Relaxed structures: AgP2VS6

One point defect at a time was put into a sheet of AgP2VS6: S vacancy (site 1 of 3); P-on-S antisite (site 2 of 3); P-on-S antisite (site 3 of 3). The perfect cell has 20 atoms. Its lattice was held, and the atoms relaxed.

A sheet of AgP2VS6, spin-polarized, not the ground state, relaxed in PBEsol:
20
Lattice="5.7247 0 0 0 10.6394 0 0 0 16.7723" pbc="T T F"
S 3.455 1.051 6.549
S 0.593 9.588 6.549
S 0.589 2.901 6.864
S 3.319 4.47 6.9
S 0.457 6.169 6.9
S 3.451 7.739 6.864
P 4.346 2.655 7.283
P 1.483 7.984 7.283
Ag 1.431 0.681 8.386
V 1.431 4.61 8.386
V 4.294 6.029 8.386
Ag 4.294 9.958 8.386
P 4.242 2.655 9.489
P 1.379 7.984 9.489
S 2.273 2.901 9.908
S 5.268 4.47 9.872
S 2.406 6.169 9.872
S 5.136 7.739 9.908
S 5.132 1.051 10.223
S 2.269 9.588 10.223

A neutral P-on-S antisite (site 3 of 3) in a sheet of AgP2VS6, 20-atom cell, spin-polarized, not the ground state, relaxed in PBEsol:
20
Lattice="5.7247 0 0 0 10.6394 0 0 0 16.7723" pbc="T T F"
S 3.424 1.057 6.551
S 0.661 9.676 6.591
S 0.578 2.863 6.878
S 3.302 4.471 6.872
P 0.46 6.159 6.865
S 3.503 7.807 6.896
P 4.324 2.655 7.275
P 1.496 8.002 7.264
V 1.383 4.599 8.341
V 4.308 6.042 8.342
Ag 4.283 9.946 8.36
Ag 1.46 0.651 8.509
P 4.226 2.65 9.48
P 1.388 7.986 9.482
S 5.254 4.468 9.846
S 2.391 6.148 9.832
S 2.271 2.893 9.921
S 5.145 7.735 9.898
S 5.108 1.04 10.216
S 2.28 9.546 10.305
